Crystal record: NaGeSb (P63mc)

The starting structure is a calculated one, made by putting other elements into a structure from the Materials Project or the Crystallography Open Database and relaxing it with the learned potential PET-OMat.

We optimised the atoms and lattice with plane-wave r2SCAN in VASP, keeping the symmetry. We then ran the hybrid HSE06 (VASP) and RPA@r2SCAN (VASP) on the result. For comparison we relaxed it with PBEsol (GPAW).

Computing times, on virtual CPUs of a shared AMD EPYC server
Method | k-points | One run
r2SCAN (VASP) | 10×10×3 | not given
r2SCAN (GPAW) | 10×10×3 | 4.1 min on 4 CPUs
PBEsol (GPAW) | 10×10×3 | 2.7 min on 2 CPUs
rSCAN (GPAW) | 10×10×3 | 2.6 min on 4 CPUs
mTASK (VASP) | 10×10×3 | not given
HSE06 (VASP) | 6×6×2 | not given
sX-LDA (VASP) | 6×6×2 | not given
RPA@r2SCAN (VASP) | n/a | not given
One run is the wall time to compute the 6-atom cell from scratch, at fixed geometry with those k-points, plus any analysis of its bands, orbitals and charges, which differs between methods. The RPA's time for a cell covers about twenty starts of its program, on the primitive cell and several k-meshes, which count as one run.

Spin-orbit coupling is left out of the properties listed below, though the crystal holds Sb. The RPA's numerical error is about 5 meV per atom in a crystal with a clear gap and 15 in one without, or at times three times that, so it doesn't resolve smaller differences.

Band gap (eV): r2SCAN gives 0.26, HSE06 gives 0.39, PBEsol gives 0.00
Formation energy (eV/atom): r2SCAN gives −0.255, PBEsol gives −0.176, RPA@r2SCAN gives −0.238
Volume per atom (Å³): r2SCAN gives 27.79, PBEsol gives 27.34

mTASK in the program VASP disagrees on the band gap, giving 1.15 eV.

At 0 K, the machine-learned potential PET-OMAD-S finds no imaginary vibration in a supercell of 24 atoms.

data_NaGeSb
_symmetry_space_group_name_H-M 'P63mc'
_symmetry_Int_Tables_number 186
_cell_length_a 4.047
_cell_length_b 4.047
_cell_length_c 11.758
_cell_angle_alpha 90
_cell_angle_beta 90
_cell_angle_gamma 120
loop_
_atom_site_label
_atom_site_fract_x
_atom_site_fract_y
_atom_site_fract_z
Na1 0.3333 0.6667 0.0002
Ge1 0 0 0.1803
Sb1 0.3333 0.6667 0.296

Na has 3 Ge at 3.15 and 4 Sb at 3.35 to 3.48 Å.